Orthorhombic MgCr3O6 from first principles

The starting structure is that of MgPt3O6 (Cmmm), with Pt replaced by Cr.

VASP relaxed the atoms and the lattice in PBE+U, with PBE PAW potentials (O, Mg, Cr_pv), a 520 eV cutoff, Gaussian smearing of 0.05 eV, U = 3.7 eV on Cr d and 4×4×7 k-points along the computed cell's own vectors. r2SCAN was run once at that geometry, with no U, from the same starting spins. Its potential for Cr has the 3p shell in the core. The spins are collinear and spin–orbit coupling is left out, so no moment has an orbital part. An atom's moment is the part within a sphere round it, so the atoms' moments needn't add up to the cell's. In a test, such moments on V to Ni lay typically 0.2 to 0.4 μB from measured ordered moments. In a test, a search of spin orders like the one below ended with antiparallel spins for three in four known antiferromagnets, and with parallel ones for seven in eight ferromagnets.

Computing times, on virtual CPUs of a shared server
Method | k-points | Work | Runs | Total CPU time
PBE+U (VASP) | 4×4×7 | 1 cell of 10 atoms, relaxed | 7 | 58 min
r2SCAN (VASP) | 4×4×7 | 1 cell of 10 atoms, fixed geometry | 1 | 5.5 min
A total includes any relaxation, mostly from another method's geometry, and further runs for band edges, spin states, other properties or references, whose cells and meshes can differ.

In a metal, r2SCAN tends to overstate moments. The PBE+U formation energy is against the pure elements, each relaxed by the same method but with no U on Cr. It includes the fitted corrections of Wang et al. (2021) that the Materials Project uses: −0.687 eV for each O and −1.999 eV for each Cr. In a test on known compounds, such values lay typically 0.05 eV per atom from measured enthalpies, and over 0.18 in one case of ten. It doesn't show whether the crystal is stable against other compounds.

The crystal is orthorhombic (Cmmm). Its 10-atom cell in JSON:
{"lattice_angstrom": [[3.5541, -4.9691, 0.0], [3.5541, 4.9691, 0.0], [0.0, 0.0, 3.0646]], "species": ["O", "O", "O", "O", "O", "O", "Mg", "Cr", "Cr", "Cr"], "fractional": [[0.6805, 0.9461, 0.0], [0.3195, 0.0539, 0.0], [0.9461, 0.6805, 0.0], [0.0539, 0.3195, 0.0], [0.6514, 0.3486, 0.5], [0.3486, 0.6514, 0.5], [0.5, 0.5, 0.0], [0.0, 0.5, 0.5], [0.0, 0.0, 0.0], [0.5, 0.0, 0.5]]}

Spin moments in μB, in the same order of atoms:
PBE+U: −0.12 −0.12 −0.12 −0.12 −0.16 −0.16 0.00 2.78 3.01 2.78
r2SCAN: −0.07 −0.07 −0.07 −0.07 −0.09 −0.09 0.01 2.66 2.82 2.66

Property | Method and value
Net spin moment of the 10-atom cell | PBE+U gives 8.00 μB, r2SCAN gives 7.95 μB
Formation energy | PBE+U gives −2.203 eV/atom
Volume | PBE+U gives 10.82 Å³ per atom

In PBE+U the state given has parallel spins, and no gap or one of under 0.1 eV. Its spins started with sizes of 4 μB on Cr. The crystal was first relaxed from a start with parallel spins, and two other patterns of signs were then tried at that geometry. The first state is the one given. The nearest other had antiparallel spins that cancel, and lay 2 meV per atom of Cr above it. So small a difference leaves the true order open. The relaxation kept the symmetry of the atoms and their starting spins. Any distortions of under 0.02 Å were then averaged out.